Computed properties of Cr2Ga2Se3S3 (Cm)

This crystal was built from CrGaSe3 (Cmc21) by replacing 50% of the Se by S in an ordered pattern.

We optimised the atoms and lattice with plane-wave r2SCAN+rVV10 in VASP, keeping the symmetry. We then ran the hybrid HSE06 (VASP) on the result.

Computing times, on virtual CPUs of a shared Intel Xeon server
Method | k-points | One run
r2SCAN+rVV10 (VASP) | 7×4×7 | not given
r2SCAN (VASP) | 7×4×7 | not given
PBE0-1/3 (VASP) | 4×2×4 | not given
HSE06 (VASP) | 4×2×4 | not given
PBEsol+DMFT (w2dynamics) | 10×6×10 | 23 min on 16 CPUs
One run is the wall time to compute the 10-atom cell from scratch, at fixed geometry with those k-points, plus any analysis of its bands, orbitals and charges, which differs between methods. DMFT's k-points and times are for primitive cells, which can have fewer atoms, and one run covers its bands and all the iterations of its loop.

The formation energy's elemental references include the S8 molecule. Bulk Cr2Ga2Se3S3 was computed with parallel spins. At its relaxed geometry under rev-vdW-DF2, one antiparallel start ends within 15 meV per magnetic atom, so the true order is left open.

data_Cr2Ga2Se3S3
_symmetry_space_group_name_H-M 'Cm'
_symmetry_Int_Tables_number 8
_cell_length_a 18.697
_cell_length_b 3.675
_cell_length_c 6.05
_cell_angle_alpha 90
_cell_angle_beta 90.93
_cell_angle_gamma 90
loop_
_atom_site_label
_atom_site_fract_x
_atom_site_fract_y
_atom_site_fract_z
Cr1 0.6721 0 0.4425
Cr2 0.329 0 0.9226
Ga1 0.8786 0 0.5017
Ga2 0.1171 0 0.0104
Se1 0.8974 0 0.1176
Se2 0.1027 0 0.6249
S1 0.7738 0 0.7041
Se3 0.2306 0 0.2113
S2 0.5698 0 0.1815
S3 0.4289 0 0.6705

Its r2SCAN+rVV10 energy of mixing from CrGaSe3 and CrGaS3 in the Cmc21 structure is +11 meV/atom.

Band gap (eV): r2SCAN+rVV10 gives 0.87, HSE06 gives 1.45
Formation energy (eV/atom): r2SCAN+rVV10 gives −0.865
Spin moment per atom (μB): r2SCAN+rVV10 gives 0.60, HSE06 gives 0.60
Volume per atom (Å³): r2SCAN+rVV10 gives 20.78

In r2SCAN+rVV10 the valence edge is mainly Se p and S p; the conduction edge is mainly Cr d. PBE0-1/3 typically makes a semiconductor's gap 1.1 eV too wide. The hybrid PBE0-1/3 in the program VASP disagrees on the band gap, giving 2.66 eV. VdW-DF2 in the program VASP disagrees on the volume per atom, giving 23.16 Å³. Dynamical mean-field theory (PBEsol+DMFT in w2dynamics; U = 4.5 eV and J = 0.7 eV on Cr d; a static U of 3 eV on S p and 3 eV on Se p) describes the paramagnet at 600 K. Such results depend on U and J, and a gap is typically 0.6 eV off. The paramagnet is an insulator, whose states are 39% Cr d just below the gap and 59% just above. It has a gap of about 1.1 eV and unscreened d moments of up to 3.2 μB.